Computed properties of Nb4SbAsN2 (Pc)

This crystal was modelled from Nb2AsP (Pc; itself made from NbP by substitution) by replacing 50% of the As by Sb in an ordered pattern, then replacing P by N.

The geometry is from PBEsol (VASP, 520 eV cutoff) under symmetry constraints. Values from the machine-learned potential PET-OMat-S follow a separate relaxation.

Computing times, on virtual CPUs of a shared server
Method | k-points | One run
PBEsol (VASP) | 7×3×6 | 3.2 min on 8 CPUs
PET-OMat-S | n/a | under 1 s on 1 CPU
One run is the wall time to compute the 16-atom cell from scratch, at fixed geometry with those k-points, plus any analysis of its bands, orbitals and charges, which differs between methods.

The cell's proportions changed by 31% as it relaxed. The density of states is a broadened average over interpolated bands, and can be 20% or more from the value at the Fermi level itself.

The crystal is monoclinic (Pc). Its primitive cell in fractional coordinates:
a, b, c = 5.31, 8.27, 6.487 Å; α, β, γ = 90°, 121.1°, 90°
N 0.0524 0.1794 0.201
N 0.5583 0.0498 0.6821
N 0.5583 0.9502 0.1821
N 0.0524 0.8206 0.701
Sb 0.0712 0.7169 0.1667
Sb 0.0712 0.2831 0.6667
As 0.5533 0.5736 0.6635
As 0.5533 0.4264 0.1635
Nb 0.4607 0.7248 0.9905
Nb 0.9761 0.6021 0.5243
Nb 0.9761 0.3979 0.0243
Nb 0.4607 0.2752 0.4905
Nb 0.5983 0.131 0.9917
Nb 0.0602 0.9917 0.4412
Nb 0.0602 0.0083 0.9412
Nb 0.5983 0.869 0.4917

Property | Method and value
Formation energy (eV/atom) | PBEsol gives −0.664, PET-OMat-S gives −0.516
Volume per atom (Å³) | PBEsol gives 15.25, PET-OMat-S gives 15.97
Bulk modulus (GPa) | PET-OMat-S gives 162
Density of states within 0.4 eV of E_F (states/eV per atom) | PBEsol gives 0.51

It has no band gap in PBEsol, and the states at the Fermi level are mainly Nb d.

At 0 K, PET-OMat-S finds no imaginary vibration in a supercell of 64 atoms.